Crystal record: Sn3Ge5S3Se5 (Pm)

The starting structure is that of GeSe (Pnma), with 3/8 of the Ge replaced by Sn and 3/8 of the Se replaced by S in one ordered arrangement.

How was it computed?
We optimised the atoms and lattice with plane-wave rev-vdW-DF2 in VASP, keeping the symmetry. We then ran the hybrid HSE06@PBE (GPAW) and r2SCAN (GPAW) on the result.

Computing times, on virtual CPUs of a shared server
Method | k-points | One run
rev-vdW-DF2 (VASP) | 3×6×2 | not given
r2SCAN (GPAW) | 3×6×2 | 14 min on 8 CPUs
HSE06@PBE (GPAW) | 2×4×1 | 2.3 min on 4 CPUs
One run is the wall time to compute the 16-atom cell from scratch, at fixed geometry with those k-points, plus any analysis of its bands, orbitals and charges, which differs between methods.

The HSE06@PBE k-mesh misses a band edge, which was reached by a step of 0.27 eV along the rev-vdW-DF2 bands. The formation energy's elemental references include the S8 molecule.

Where are the atoms?
The crystal is monoclinic (Pm). Its primitive cell in fractional coordinates:
a, b, c = 8.82, 3.922, 11.935 Å; α, β, γ = 90°, 111.41°, 90°
S 0.676 0 0.3586
S 0.6683 0 0.8394
S 0.8143 0.5 0.6431
Ge 0.8645 0.5 0.3853
Ge 0.1226 0 0.6202
Ge 0.5036 0.5 0.8656
Ge 0.3849 0.5 0.3846
Ge 0.6262 0 0.6209
Se 0.192 0 0.8504
Se 0.8111 0.5 0.1544
Se 0.3281 0.5 0.6402
Se 0.314 0.5 0.1541
Se 0.1799 0 0.3671
Sn 0.0129 0 0.1214
Sn 0.9858 0.5 0.8762
Sn 0.5159 0 0.1187

What does the calculation predict?
Property | Method and value
Band gap (eV) | rev-vdW-DF2 gives 0.65, HSE06@PBE gives 0.99, r2SCAN gives 0.85
Formation energy (eV/atom) | rev-vdW-DF2 gives −0.365
Volume per atom (Å³) | rev-vdW-DF2 gives 24.02
Harmonic-mean electron mass (m_e) | rev-vdW-DF2 gives 0.332

In rev-vdW-DF2 the gap is indirect; the valence edge is mainly Se p and Sn s.